Relaxed structures: GeSi3O8

In GeSi3O8, every Ge atom was replaced by Zr or Sn. Each began in the structure of GeSi3O8, and the atoms and the lattice relaxed within its symmetry.

ZrSi3O8 (P-4m2), held on the lattice of GeSi3O8, relaxed in r2SCAN (VASP):
{"group": "P-4m2", "cell": {"a": 5.318, "c": 7.553}, "sites": [["O", "4j", 0, 0.2515, 0.6065], ["O", "4k", 0.2354, 0.5, 0.8384], ["Si", "1d", 0, 0, 0.5], ["Si", "2g", 0, 0.5, 0.7163], ["Zr", "1b", 0.5, 0.5, 0]]}

ZrSi3O8 (P-4m2), held on the lattice of GeSi3O8, relaxed in PBEsol (ABINIT):
{"group": "P-4m2", "cell": {"a": 5.328, "c": 7.57}, "sites": [["O", "4j", 0, 0.2516, 0.6069], ["O", "4k", 0.2356, 0.5, 0.8396], ["Si", "1d", 0, 0, 0.5], ["Si", "2g", 0, 0.5, 0.7173], ["Zr", "1b", 0.5, 0.5, 0]]}
